Crystal record: Nb3CoNi7 (Cm)

Nb3CoNi7 was built from Nb3Co8 (C2/m; itself made from Mo3Al8 by substitution) by replacing 87.5% of the Co by Ni in an ordered pattern.

The geometry is from PBE (420 eV cutoff) under symmetry constraints. Single-point runs followed with r2SCAN. Values from the machine-learned potential MACE-MPA-0 follow a separate relaxation.

Computing times, on virtual CPUs of a shared Intel Xeon (Granite Rapids) server
Method | k-points | One run
PBE | 9×9×4 | 75 s on 6 CPUs
r2SCAN | 9×9×4 | 9.2 min on 1 CPU
MACE-MPA-0 | n/a | under 1 s on 1 CPU
One run is the wall time to compute the 11-atom cell from scratch, at fixed geometry with those k-points, plus any analysis of its bands, orbitals and charges, which differs between methods.

The density of states is a broadened average over interpolated bands, and can be 20% or more from the value at the Fermi level itself. The properties listed below are for a state with no moment on Co or Ni.

Property | Method and value
Formation energy (eV/atom) | PBE gives −0.270, MACE-MPA-0 gives −0.241
Volume per atom (Å³) | PBE gives 12.58, MACE-MPA-0 gives 12.71
Bulk modulus (GPa) | MACE-MPA-0 gives 215
Density of states within 0.4 eV of E_F (states/eV per atom) | PBE gives 0.68, r2SCAN gives 0.62

It has no band gap in PBE.

At 0 K, MACE-MPA-0 finds no imaginary vibration in a supercell of 44 atoms. Its PBE energy of mixing from Nb3Co8 and Nb3Ni8 in the C2/m structure is −5 meV/atom.

The crystal is monoclinic (Cm). Its primitive cell in extended XYZ format, in Å:
11
Lattice="4.1465 -1.8206 -0.1512 4.1465 1.8206 -0.1512 -2.0354 0 9.2418" pbc="T T T"
Co 0.415 0 8.316
Ni 5.834 0 0.621
Ni 3.388 0 1.52
Ni 2.856 0 7.422
Ni 0.91 0 2.431
Ni 5.35 0 6.498
Ni 1.934 0 4.945
Ni 4.338 0 3.99
Nb 6.237 0 8.917
Nb -0.457 0 5.977
Nb 6.739 0 2.999